Relaxed structures: Ga5AlAs4Sb2

Biaxial strain was applied to Ga5AlAs4Sb2 in the (0001) plane. Positive strain is tensile. Indices refer to the conventional cell of the ordered crystal (P3m1). The atoms and the rest of the lattice relaxed, so that the only stress is the imposed one.

Ga5AlAs4Sb2 (P3m1), relaxed in PBEsol (VASP):
{"group": "P3m1", "cell": {"a": 4.102, "c": 20.317}, "sites": [["Al", "1a", 0, 0, 0.8291], ["As", "1a", 0, 0, 0.2917], ["As", "1c", "2/3", "1/3", 0.1318], ["As", "1c", "2/3", "1/3", 0.4516], ["As", "1c", "2/3", "1/3", 0.7913], ["Ga", "1a", 0, 0, 0.1703], ["Ga", "1a", 0, 0, 0.4897], ["Ga", "1c", "2/3", "1/3", 0.0113], ["Ga", "1c", "2/3", "1/3", 0.3299], ["Ga", "1c", "2/3", "1/3", 0.6702], ["Sb", "1a", 0, 0, 0.6204], ["Sb", "1a", 0, 0, 0.9607]]}

Ga5AlAs4Sb2 (P3m1), relaxed in N12 (VASP):
{"group": "P3m1", "cell": {"a": 4.09, "c": 20.261}, "sites": [["Al", "1a", 0, 0, 0.8292], ["As", "1a", 0, 0, 0.2912], ["As", "1c", "2/3", "1/3", 0.1312], ["As", "1c", "2/3", "1/3", 0.452], ["As", "1c", "2/3", "1/3", 0.7919], ["Ga", "1a", 0, 0, 0.1695], ["Ga", "1a", 0, 0, 0.4902], ["Ga", "1c", "2/3", "1/3", 0.0107], ["Ga", "1c", "2/3", "1/3", 0.3304], ["Ga", "1c", "2/3", "1/3", 0.6705], ["Sb", "1a", 0, 0, 0.621], ["Sb", "1a", 0, 0, 0.9601]]}

Ga5AlAs4Sb2 (P3m1), -2.4% biaxial strain in the (0001) plane, relaxed in r2SCAN (VASP):
{"group": "P3m1", "cell": {"a": 4.009, "c": 20.538}, "sites": [["Al", "1a", 0, 0, 0.8299], ["As", "1a", 0, 0, 0.2906], ["As", "1c", "2/3", "1/3", 0.1306], ["As", "1c", "2/3", "1/3", 0.451], ["As", "1c", "2/3", "1/3", 0.7907], ["Ga", "1a", 0, 0, 0.1705], ["Ga", "1a", 0, 0, 0.4912], ["Ga", "1c", "2/3", "1/3", 0.0115], ["Ga", "1c", "2/3", "1/3", 0.3309], ["Ga", "1c", "2/3", "1/3", 0.6714], ["Sb", "1a", 0, 0, 0.62], ["Sb", "1a", 0, 0, 0.9598]]}

Ga5AlAs4Sb2 (P3m1), -2.4% biaxial strain in the (0001) plane, relaxed in PBEsol (VASP):
{"group": "P3m1", "cell": {"a": 4.004, "c": 20.535}, "sites": [["Al", "1a", 0, 0, 0.83], ["As", "1a", 0, 0, 0.2907], ["As", "1c", "2/3", "1/3", 0.1309], ["As", "1c", "2/3", "1/3", 0.451], ["As", "1c", "2/3", "1/3", 0.7904], ["Ga", "1a", 0, 0, 0.1708], ["Ga", "1a", 0, 0, 0.4907], ["Ga", "1c", "2/3", "1/3", 0.0121], ["Ga", "1c", "2/3", "1/3", 0.3309], ["Ga", "1c", "2/3", "1/3", 0.6712], ["Sb", "1a", 0, 0, 0.6195], ["Sb", "1a", 0, 0, 0.9598]]}

Ga5AlAs4Sb2 (P3m1), -2.4% biaxial strain in the (0001) plane, relaxed in N12 (VASP):
{"group": "P3m1", "cell": {"a": 3.992, "c": 20.47}, "sites": [["Al", "1a", 0, 0, 0.8301], ["As", "1a", 0, 0, 0.2903], ["As", "1c", "2/3", "1/3", 0.1303], ["As", "1c", "2/3", "1/3", 0.4511], ["As", "1c", "2/3", "1/3", 0.7913], ["Ga", "1a", 0, 0, 0.1701], ["Ga", "1a", 0, 0, 0.4911], ["Ga", "1c", "2/3", "1/3", 0.0116], ["Ga", "1c", "2/3", "1/3", 0.3309], ["Ga", "1c", "2/3", "1/3", 0.672], ["Sb", "1a", 0, 0, 0.6202], ["Sb", "1a", 0, 0, 0.9591]]}

Ga5AlAs4Sb2 (P3m1), -1.2% biaxial strain in the (0001) plane, relaxed in r2SCAN (VASP):
{"group": "P3m1", "cell": {"a": 4.058, "c": 20.444}, "sites": [["Al", "1a", 0, 0, 0.8295], ["As", "1a", 0, 0, 0.291], ["As", "1c", "2/3", "1/3", 0.1308], ["As", "1c", "2/3", "1/3", 0.4514], ["As", "1c", "2/3", "1/3", 0.7911], ["Ga", "1a", 0, 0, 0.1702], ["Ga", "1a", 0, 0, 0.4908], ["Ga", "1c", "2/3", "1/3", 0.0109], ["Ga", "1c", "2/3", "1/3", 0.3305], ["Ga", "1c", "2/3", "1/3", 0.6708], ["Sb", "1a", 0, 0, 0.6205], ["Sb", "1a", 0, 0, 0.9602]]}

Ga5AlAs4Sb2 (P3m1), -1.2% biaxial strain in the (0001) plane, relaxed in PBEsol (VASP):
{"group": "P3m1", "cell": {"a": 4.053, "c": 20.417}, "sites": [["Al", "1a", 0, 0, 0.8296], ["As", "1a", 0, 0, 0.2912], ["As", "1c", "2/3", "1/3", 0.1314], ["As", "1c", "2/3", "1/3", 0.4514], ["As", "1c", "2/3", "1/3", 0.7908], ["Ga", "1a", 0, 0, 0.1704], ["Ga", "1a", 0, 0, 0.4902], ["Ga", "1c", "2/3", "1/3", 0.0116], ["Ga", "1c", "2/3", "1/3", 0.3305], ["Ga", "1c", "2/3", "1/3", 0.6707], ["Sb", "1a", 0, 0, 0.62], ["Sb", "1a", 0, 0, 0.9603]]}

Ga5AlAs4Sb2 (P3m1), -1.2% biaxial strain in the (0001) plane, relaxed in N12 (VASP):
{"group": "P3m1", "cell": {"a": 4.041, "c": 20.363}, "sites": [["Al", "1a", 0, 0, 0.8296], ["As", "1a", 0, 0, 0.2908], ["As", "1c", "2/3", "1/3", 0.1308], ["As", "1c", "2/3", "1/3", 0.4516], ["As", "1c", "2/3", "1/3", 0.7916], ["Ga", "1a", 0, 0, 0.1698], ["Ga", "1a", 0, 0, 0.4907], ["Ga", "1c", "2/3", "1/3", 0.0112], ["Ga", "1c", "2/3", "1/3", 0.3306], ["Ga", "1c", "2/3", "1/3", 0.6711], ["Sb", "1a", 0, 0, 0.6206], ["Sb", "1a", 0, 0, 0.9596]]}

Ga5AlAs4Sb2 (P3m1), +1.2% biaxial strain in the (0001) plane, relaxed in r2SCAN (VASP):
{"group": "P3m1", "cell": {"a": 4.157, "c": 20.27}, "sites": [["Al", "1a", 0, 0, 0.8288], ["As", "1a", 0, 0, 0.2918], ["As", "1c", "2/3", "1/3", 0.1315], ["As", "1c", "2/3", "1/3", 0.4522], ["As", "1c", "2/3", "1/3", 0.7918], ["Ga", "1a", 0, 0, 0.1696], ["Ga", "1a", 0, 0, 0.4898], ["Ga", "1c", "2/3", "1/3", 0.0103], ["Ga", "1c", "2/3", "1/3", 0.33], ["Ga", "1c", "2/3", "1/3", 0.6699], ["Sb", "1a", 0, 0, 0.6213], ["Sb", "1a", 0, 0, 0.961]]}

Ga5AlAs4Sb2 (P3m1), +1.2% biaxial strain in the (0001) plane, relaxed in PBEsol (VASP):
{"group": "P3m1", "cell": {"a": 4.151, "c": 20.225}, "sites": [["Al", "1a", 0, 0, 0.8287], ["As", "1a", 0, 0, 0.2922], ["As", "1c", "2/3", "1/3", 0.132], ["As", "1c", "2/3", "1/3", 0.4519], ["As", "1c", "2/3", "1/3", 0.7917], ["Ga", "1a", 0, 0, 0.17], ["Ga", "1a", 0, 0, 0.4893], ["Ga", "1c", "2/3", "1/3", 0.0108], ["Ga", "1c", "2/3", "1/3", 0.3294], ["Ga", "1c", "2/3", "1/3", 0.6698], ["Sb", "1a", 0, 0, 0.621], ["Sb", "1a", 0, 0, 0.9611]]}

Ga5AlAs4Sb2 (P3m1), +1.2% biaxial strain in the (0001) plane, relaxed in N12 (VASP):
{"group": "P3m1", "cell": {"a": 4.139, "c": 20.172}, "sites": [["Al", "1a", 0, 0, 0.8289], ["As", "1a", 0, 0, 0.2917], ["As", "1c", "2/3", "1/3", 0.1316], ["As", "1c", "2/3", "1/3", 0.4522], ["As", "1c", "2/3", "1/3", 0.7922], ["Ga", "1a", 0, 0, 0.1694], ["Ga", "1a", 0, 0, 0.4898], ["Ga", "1c", "2/3", "1/3", 0.0104], ["Ga", "1c", "2/3", "1/3", 0.3299], ["Ga", "1c", "2/3", "1/3", 0.67], ["Sb", "1a", 0, 0, 0.6214], ["Sb", "1a", 0, 0, 0.9605]]}

Ga5AlAs4Sb2 (P3m1), +2.4% biaxial strain in the (0001) plane, relaxed in r2SCAN (VASP):
{"group": "P3m1", "cell": {"a": 4.206, "c": 20.187}, "sites": [["Al", "1a", 0, 0, 0.8285], ["As", "1a", 0, 0, 0.292], ["As", "1c", "2/3", "1/3", 0.1316], ["As", "1c", "2/3", "1/3", 0.4526], ["As", "1c", "2/3", "1/3", 0.7921], ["Ga", "1a", 0, 0, 0.1693], ["Ga", "1a", 0, 0, 0.4897], ["Ga", "1c", "2/3", "1/3", 0.0096], ["Ga", "1c", "2/3", "1/3", 0.3298], ["Ga", "1c", "2/3", "1/3", 0.6695], ["Sb", "1a", 0, 0, 0.6219], ["Sb", "1a", 0, 0, 0.9613]]}

Ga5AlAs4Sb2 (P3m1), +2.4% biaxial strain in the (0001) plane, relaxed in PBEsol (VASP):
{"group": "P3m1", "cell": {"a": 4.201, "c": 20.134}, "sites": [["Al", "1a", 0, 0, 0.8284], ["As", "1a", 0, 0, 0.2925], ["As", "1c", "2/3", "1/3", 0.1322], ["As", "1c", "2/3", "1/3", 0.4523], ["As", "1c", "2/3", "1/3", 0.7921], ["Ga", "1a", 0, 0, 0.1697], ["Ga", "1a", 0, 0, 0.4892], ["Ga", "1c", "2/3", "1/3", 0.0101], ["Ga", "1c", "2/3", "1/3", 0.3291], ["Ga", "1c", "2/3", "1/3", 0.6695], ["Sb", "1a", 0, 0, 0.6215], ["Sb", "1a", 0, 0, 0.9614]]}

Ga5AlAs4Sb2 (P3m1), +2.4% biaxial strain in the (0001) plane, relaxed in N12 (VASP):
{"group": "P3m1", "cell": {"a": 4.188, "c": 20.092}, "sites": [["Al", "1a", 0, 0, 0.8286], ["As", "1a", 0, 0, 0.2922], ["As", "1c", "2/3", "1/3", 0.1319], ["As", "1c", "2/3", "1/3", 0.4524], ["As", "1c", "2/3", "1/3", 0.7925], ["Ga", "1a", 0, 0, 0.1693], ["Ga", "1a", 0, 0, 0.4894], ["Ga", "1c", "2/3", "1/3", 0.0101], ["Ga", "1c", "2/3", "1/3", 0.3293], ["Ga", "1c", "2/3", "1/3", 0.6696], ["Sb", "1a", 0, 0, 0.6218], ["Sb", "1a", 0, 0, 0.9609]]}

Ga5AlAs4Sb2 (P3m1), +2.4% biaxial strain in the (0001) plane, other dimensions held, relaxed in r2SCAN (VASP):
{"group": "P3m1", "cell": {"a": 4.206, "c": 20.357}, "sites": [["Al", "1a", 0, 0, 0.8288], ["As", "1a", 0, 0, 0.2917], ["As", "1c", "2/3", "1/3", 0.1314], ["As", "1c", "2/3", "1/3", 0.4523], ["As", "1c", "2/3", "1/3", 0.7919], ["Ga", "1a", 0, 0, 0.1695], ["Ga", "1a", 0, 0, 0.4899], ["Ga", "1c", "2/3", "1/3", 0.0099], ["Ga", "1c", "2/3", "1/3", 0.3299], ["Ga", "1c", "2/3", "1/3", 0.6697], ["Sb", "1a", 0, 0, 0.6217], ["Sb", "1a", 0, 0, 0.9613]]}

Ga5AlAs4Sb2 (P3m1), +2.4% biaxial strain in the (0001) plane, other dimensions held, relaxed in PBEsol (VASP):
{"group": "P3m1", "cell": {"a": 4.201, "c": 20.319}, "sites": [["Al", "1a", 0, 0, 0.8287], ["As", "1a", 0, 0, 0.2922], ["As", "1c", "2/3", "1/3", 0.1319], ["As", "1c", "2/3", "1/3", 0.4521], ["As", "1c", "2/3", "1/3", 0.7918], ["Ga", "1a", 0, 0, 0.1698], ["Ga", "1a", 0, 0, 0.4894], ["Ga", "1c", "2/3", "1/3", 0.0104], ["Ga", "1c", "2/3", "1/3", 0.3293], ["Ga", "1c", "2/3", "1/3", 0.6696], ["Sb", "1a", 0, 0, 0.6214], ["Sb", "1a", 0, 0, 0.9614]]}

Ga5AlAs4Sb2 (P3m1), +2.4% biaxial strain in the (0001) plane, other dimensions held, relaxed in N12 (VASP):
{"group": "P3m1", "cell": {"a": 4.188, "c": 20.261}, "sites": [["Al", "1a", 0, 0, 0.8288], ["As", "1a", 0, 0, 0.292], ["As", "1c", "2/3", "1/3", 0.1317], ["As", "1c", "2/3", "1/3", 0.4521], ["As", "1c", "2/3", "1/3", 0.7923], ["Ga", "1a", 0, 0, 0.1695], ["Ga", "1a", 0, 0, 0.4895], ["Ga", "1c", "2/3", "1/3", 0.0103], ["Ga", "1c", "2/3", "1/3", 0.3295], ["Ga", "1c", "2/3", "1/3", 0.6698], ["Sb", "1a", 0, 0, 0.6217], ["Sb", "1a", 0, 0, 0.9608]]}
